Relaxed structures: Mg2CdHg2Te5

Biaxial strain was applied to Mg2CdHg2Te5 in the (110) plane. Positive strain is tensile. Indices refer to the conventional cell of the ordered crystal (I-4m2). The atoms and the rest of the lattice relaxed, so that the only stress is the imposed one.

Mg2CdHg2Te5 (I-4m2), -3% biaxial strain in the (110) plane, relaxed in LDA (VASP):
{"group": "F222", "cell": {"a": 6.258, "b": 6.71, "c": 30.826}, "sites": [["Cd", "4b", 0, 0, 0.5], ["Hg", "8g", 0, 0, 0.1012], ["Mg", "8g", 0, 0, 0.2991], ["Te", "4d", 0.25, 0.25, 0.75], ["Te", "8h", 0.25, 0.25, 0.1523], ["Te", "8h", 0.25, 0.25, 0.5502]]}

Mg2CdHg2Te5 (I-4m2), -1.5% biaxial strain in the (110) plane, relaxed in LDA (VASP):
{"group": "F222", "cell": {"a": 6.355, "b": 6.582, "c": 31.302}, "sites": [["Cd", "4b", 0, 0, 0.5], ["Hg", "8g", 0, 0, 0.101], ["Mg", "8g", 0, 0, 0.2992], ["Te", "4d", 0.25, 0.25, 0.75], ["Te", "8h", 0.25, 0.25, 0.152], ["Te", "8h", 0.25, 0.25, 0.5501]]}

Mg2CdHg2Te5 (I-4m2), +1.5% biaxial strain in the (110) plane, relaxed in LDA (VASP):
{"group": "F222", "cell": {"a": 6.317, "b": 6.548, "c": 32.256}, "sites": [["Cd", "4b", 0, 0, 0.5], ["Hg", "8g", 0, 0, 0.1007], ["Mg", "8g", 0, 0, 0.2995], ["Te", "4c", 0.25, 0.25, 0.25], ["Te", "8h", 0.25, 0.25, 0.05], ["Te", "8h", 0.25, 0.25, 0.6516]]}

Mg2CdHg2Te5 (I-4m2), +3% biaxial strain in the (110) plane, relaxed in LDA (VASP):
{"group": "F222", "cell": {"a": 6.177, "b": 6.645, "c": 32.733}, "sites": [["Cd", "4b", 0, 0, 0.5], ["Hg", "8g", 0, 0, 0.1006], ["Mg", "8g", 0, 0, 0.2996], ["Te", "4c", 0.25, 0.25, 0.25], ["Te", "8h", 0.25, 0.25, 0.05], ["Te", "8h", 0.25, 0.25, 0.6513]]}

Mg2CdHg2Te5 (I-4m2), +3% biaxial strain in the (110) plane, other dimensions held, relaxed in LDA (VASP):
{"group": "F222", "cell": {"a": 6.451, "b": 6.645, "c": 32.733}, "sites": [["Cd", "4b", 0, 0, 0.5], ["Hg", "8g", 0, 0, 0.1004], ["Mg", "8g", 0, 0, 0.2997], ["Te", "4c", 0.25, 0.25, 0.25], ["Te", "8h", 0.25, 0.25, 0.0499], ["Te", "8h", 0.25, 0.25, 0.651]]}
